Tetragonal In2CS from first principles

This crystal was built from Al2CS (I-42d) by replacing Al by In.

Method
The geometry is from r2SCAN (VASP, 520 eV cutoff) under symmetry constraints. Values from the hybrid HSE06 (VASP) and PBEsol (VASP) follow a separate relaxation.

Computing times, on virtual CPUs of a shared AMD EPYC server
Method | k-points | One run
r2SCAN (VASP) | 7×7×7 | not given
r2SCAN (GPAW) | 7×7×7 | 3 min on 6 CPUs
PBEsol (VASP) | 7×7×7 | not given
TASK (GPAW) | 7×7×7 | 3.3 min on 2 CPUs
MS2 (GPAW) | 7×7×7 | 4.4 min on 8 CPUs
HSE06 (VASP) | 3×3×3 | not given
HSEsol (VASP) | 3×3×3 | not given
One run is the wall time to compute the 8-atom cell from scratch, at fixed geometry with those k-points, plus any analysis of its bands, orbitals and charges, which differs between methods. Semilocal runs correct the energies, forces and stresses of HSE06 (VASP) and HSEsol (VASP) for a coarse k-mesh, and a single run's time leaves them out.

The formation energy's elemental references include diamond-cubic C and the S8 molecule. The HSE06 k-mesh is coarse, which can put its gap about 0.05 eV off.

Structure
The crystal is tetragonal (I-42d). Its primitive cell in POSCAR format:
In2CS
1.0
-2.7816 2.7816 5.3668
2.7816 -2.7816 5.3668
2.7816 2.7816 -5.3668
C In S
2 4 2
Direct
0.75 0.25 0.5
0 0 0
0.6949 0.625 0.5699
0.375 0.9449 0.0699
0.0551 0.125 0.4301
0.875 0.3051 0.9301
0.25 0.75 0.5
0.5 0.5 0

In has 2 C at 2.18 and 2 S at 2.63 Å.

Properties
Property | Method and value
Band gap (eV) | r2SCAN gives 0.96, HSE06 gives 1.51, PBEsol gives 0.64
Formation energy (eV/atom) | r2SCAN gives −0.020, HSE06 gives 0.091, PBEsol gives 0.152
Volume per atom (Å³) | r2SCAN gives 20.76, HSE06 gives 20.63, PBEsol gives 20.43
Bulk modulus (GPa) | r2SCAN gives 87, PBEsol gives 86
Harmonic-mean electron mass (m_e) | r2SCAN gives 0.092, HSE06 gives 0.114, PBEsol gives 0.070
Harmonic-mean hole mass (m_e) | r2SCAN gives 0.22, HSE06 gives 0.26, PBEsol gives 0.17

In r2SCAN the gap is direct; the valence edge is mainly C p and S p; the conduction edge is mainly In s and C s.

Stability
At 0 K, PBEsol finds no imaginary vibration at the zone centre.